Relaxed structures: MgCuSb

One point defect at a time was put into MgCuSb: Mg vacancy; Cu interstitial; Sb interstitial. The perfect cell has 24 atoms. Its lattice was held, and the atoms relaxed.

A neutral Mg vacancy in MgCuSb (F-43m), 24-atom cell, relaxed in r2SCAN (VASP):
{"group": "F-43m", "cell": {"a": 12.372}, "sites": [["Cu", "16e", 0.1263, 0.1263, 0.1263], ["Cu", "16e", 0.1278, 0.1278, 0.6278], ["Mg", "4c", 0.25, 0.25, 0.25], ["Mg", "24f", 0, 0, 0.2516], ["Sb", "4a", 0, 0, 0], ["Sb", "4b", 0, 0, 0.5], ["Sb", "24g", 0.0025, 0.25, 0.75]]}

A neutral Mg vacancy in MgCuSb (F-43m), 24-atom cell, relaxed in PBEsol (VASP):
{"group": "F-43m", "cell": {"a": 12.333}, "sites": [["Cu", "16e", 0.1263, 0.1263, 0.8737], ["Cu", "16e", 0.1278, 0.1278, 0.3722], ["Mg", "4d", 0.25, 0.25, 0.75], ["Mg", "24f", 0, 0, 0.2515], ["Sb", "4a", 0, 0, 0], ["Sb", "4b", 0, 0, 0.5], ["Sb", "24g", 0.003, 0.25, 0.25]]}

A neutral Cu interstitial in MgCuSb (F-43m), 24-atom cell, relaxed in r2SCAN (VASP):
{"group": "F-43m", "cell": {"a": 12.372}, "sites": [["Cu", "4b", 0, 0, 0.5], ["Cu", "4c", 0.25, 0.25, 0.25], ["Cu", "4d", 0.25, 0.25, 0.75], ["Cu", "24f", 0, 0, 0.2514], ["Mg", "16e", 0.1237, 0.1237, 0.8763], ["Mg", "16e", 0.1286, 0.1286, 0.3714], ["Sb", "16e", 0.1249, 0.1249, 0.1249], ["Sb", "16e", 0.1274, 0.1274, 0.6274]]}

A neutral Cu interstitial in MgCuSb (F-43m), 24-atom cell, relaxed in PBEsol (VASP):
{"group": "F-43m", "cell": {"a": 12.333}, "sites": [["Cu", "4a", 0, 0, 0], ["Cu", "4c", 0.25, 0.25, 0.25], ["Cu", "4d", 0.25, 0.25, 0.75], ["Cu", "24f", 0, 0, 0.2483], ["Mg", "16e", 0.1236, 0.1236, 0.6236], ["Mg", "16e", 0.1285, 0.1285, 0.1285], ["Sb", "16e", 0.1249, 0.1249, 0.3751], ["Sb", "16e", 0.1275, 0.1275, 0.8725]]}
